Relaxed structures: LiNbO3

In LiNbO3, one Nb atom in 8 was replaced by Ba, Gd or Er. All runs used one cell of 40 atoms, in which the atoms and the lattice relaxed.

Ba substituting for Nb in LiNbO3 (R-3), 1 in 8, spin-polarized, relaxed in PBEsol:
{"group": "R3", "cell": {"a": 10.587, "c": 14.393}, "sites": [["Ba", "3a", 0, 0, 0.5891], ["Li", "3a", 0, 0, 0.1355], ["Li", "3a", 0, 0, 0.8265], ["Li", "9b", 0.0265, 0.4937, 0.8552], ["Li", "9b", 0.1659, 0.3503, 0.4727], ["Nb", "3a", 0, 0, 0.3518], ["Nb", "9b", 0.1612, 0.825, 0.6952], ["Nb", "9b", 0.1632, 0.3338, 0.9856], ["O", "9b", 0.0011, 0.6854, 0.9329], ["O", "9b", 0.0042, 0.3083, 0.0824], ["O", "9b", 0.0161, 0.8476, 0.7442], ["O", "9b", 0.0164, 0.8279, 0.081], ["O", "9b", 0.0431, 0.2477, 0.5829], ["O", "9b", 0.1557, 0.485, 0.5903], ["O", "9b", 0.1591, 0.0192, 0.2593], ["O", "9b", 0.171, 0.1383, 0.4172]]}

Ba substituting for Nb in LiNbO3 (R-3), 1 in 8, spin-polarized, relaxed in r2SCAN:
{"group": "R3", "cell": {"a": 10.626, "c": 14.447}, "sites": [["Ba", "3a", 0, 0, 0.5889], ["Li", "3a", 0, 0, 0.1356], ["Li", "3a", 0, 0, 0.8288], ["Li", "9b", 0.0287, 0.4946, 0.8541], ["Li", "9b", 0.1658, 0.3534, 0.4735], ["Nb", "3a", 0, 0, 0.3519], ["Nb", "9b", 0.1607, 0.8233, 0.6961], ["Nb", "9b", 0.1619, 0.3334, 0.9844], ["O", "9b", 0.0012, 0.6865, 0.9333], ["O", "9b", 0.0035, 0.3077, 0.0818], ["O", "9b", 0.0166, 0.8276, 0.0818], ["O", "9b", 0.017, 0.8474, 0.7447], ["O", "9b", 0.0422, 0.2486, 0.5827], ["O", "9b", 0.1564, 0.486, 0.5905], ["O", "9b", 0.1597, 0.0199, 0.2588], ["O", "9b", 0.1705, 0.1373, 0.4166]]}

Gd substituting for Nb in LiNbO3 (R-3), 1 in 8, spin-polarized, relaxed in PBEsol:
40
Lattice="-5.2972 -3.0096 4.8769 -5.3899 3.2131 -4.8496 0.1298 -5.8664 -4.6357" pbc="T T T"
Li -5.136 -2.488 -7.596
O -4.734 -1.364 -5.881
O -6.992 -2.903 -5.662
O -4.409 -4.11 -5.625
Nb -5.293 0.235 -5.06
Nb -8.092 -4.322 -4.872
Nb -2.734 -4.142 -4.689
Nb -5.446 -2.806 -4.426
O -0.954 -4.339 -3.723
O -3.722 0.334 -3.717
O -8.959 -2.918 -3.585
O -8.564 -5.647 -3.482
O -3.604 -2.916 -3.505
O -5.928 -1.204 -3.53
O -6.142 1.593 -3.546
O -3.144 -5.718 -3.369
O -6.34 -4.083 -3.432
Li -2.599 -1.231 -2.933
Li -5.168 -5.807 -2.655
Li -7.875 -1.428 -2.622
Li -5.369 0.382 -2.114
Li -7.918 -4.373 -1.873
Li -2.626 -4.694 -1.682
O -2.583 -0.192 -1.158
O -4.532 -4.772 -1.079
O -7.269 -2.607 -1.081
O -3.803 -0.997 -1.145
O -7.353 0.081 -1.078
O -9.696 -1.414 -1.044
O -4.317 -7.413 -0.901
O -6.992 -6.014 -0.865
O -1.691 -2.728 -0.844
Gd -5.173 -2.782 -0.526
Nb -7.875 -1.411 0.313
Nb -5.227 -5.836 0.388
Nb -2.459 -1.446 0.579
O -6.217 -1.476 1.111
O -5.934 -4.317 1.185
O -3.568 -2.755 1.197
Li -4.943 -3.126 2.6

Gd substituting for Nb in LiNbO3 (R-3), 1 in 8, spin-polarized, relaxed in r2SCAN:
40
Lattice="-5.3178 -3.0223 4.8829 -5.4019 3.2269 -4.8456 0.1348 -5.8842 -4.6322" pbc="T T T"
Li -5.148 -2.49 -7.588
O -4.736 -1.364 -5.872
O -4.412 -4.119 -5.611
O -7.015 -2.916 -5.641
Nb -5.302 0.239 -5.068
Nb -8.129 -4.341 -4.867
Nb -2.736 -4.152 -4.678
Nb -5.467 -2.819 -4.41
O -0.953 -4.332 -3.701
O -3.727 0.347 -3.711
O -8.987 -2.924 -3.574
O -8.589 -5.66 -3.467
O -3.609 -2.93 -3.484
O -5.932 -1.22 -3.505
O -6.163 1.602 -3.544
O -3.144 -5.744 -3.36
O -6.336 -4.095 -3.402
Li -2.616 -1.238 -2.918
Li -5.162 -5.826 -2.647
Li -7.911 -1.43 -2.61
Li -5.327 0.4 -2.132
Li -7.971 -4.393 -1.852
Li -2.622 -4.71 -1.668
O -3.782 -0.988 -1.159
O -2.549 -0.186 -1.155
O -4.542 -4.797 -1.068
O -7.312 -2.615 -1.071
O -7.388 0.079 -1.068
O -9.745 -1.418 -1.044
O -4.334 -7.449 -0.898
O -7.023 -6.033 -0.848
O -1.696 -2.764 -0.838
Gd -5.191 -2.787 -0.587
Nb -7.888 -1.415 0.333
Nb -5.249 -5.84 0.411
Nb -2.471 -1.458 0.583
O -6.224 -1.474 1.104
O -5.966 -4.329 1.192
O -3.59 -2.766 1.18
Li -4.982 -3.128 2.582

Er substituting for Nb in LiNbO3 (R-3), 1 in 8, spin-polarized, relaxed in PBEsol (doubtful: the cells may differ in a second way, such as a distortion that only some of them made, so their differences needn't come from the stated change):
40
Lattice="-5.2495 -3.0211 4.7298 -5.2451 3.0265 -4.7214 0.0069 -6.0369 -4.7188" pbc="T T T"
Li -5.254 -3.002 -7.433
O -4.319 -4.308 -5.825
O -6.815 -3.159 -5.827
O -4.581 -1.58 -5.826
Nb -7.843 -4.531 -5.029
Nb -2.606 -4.498 -5.033
Nb -5.277 -0.006 -5.032
Nb -5.234 -3.018 -4.424
O -8.557 -5.934 -3.621
O -3.271 -5.941 -3.609
O -6.272 -4.383 -3.623
O -1.034 -4.402 -3.633
O -8.761 -3.234 -3.605
O -3.533 -3.222 -3.624
O -5.912 -1.443 -3.619
O -3.692 0.148 -3.603
O -6.143 1.306 -3.631
Li -5.252 -5.982 -2.691
Li -2.651 -1.551 -2.696
Li -7.824 -1.505 -2.706
Li -2.635 -4.58 -2.025
Li -7.926 -4.508 -2.021
Li -5.198 0.044 -2.035
O -4.32 -7.378 -1.09
O -6.83 -6.167 -1.103
O -4.525 -4.749 -1.121
O -7.141 -2.768 -1.109
O -1.71 -2.825 -1.109
O -9.519 -1.617 -1.079
O -4.071 -1.543 -1.137
O -7.207 -0.064 -1.109
O -1.901 -0.036 -1.094
Er -5.267 -3.005 -0.276
Nb -5.207 -6.069 0.309
Nb -7.939 -1.509 0.309
Nb -2.612 -1.467 0.299
O -5.941 -4.522 1.118
O -3.592 -2.864 1.116
O -6.223 -1.651 1.113
Li -5.253 -3.025 2.783
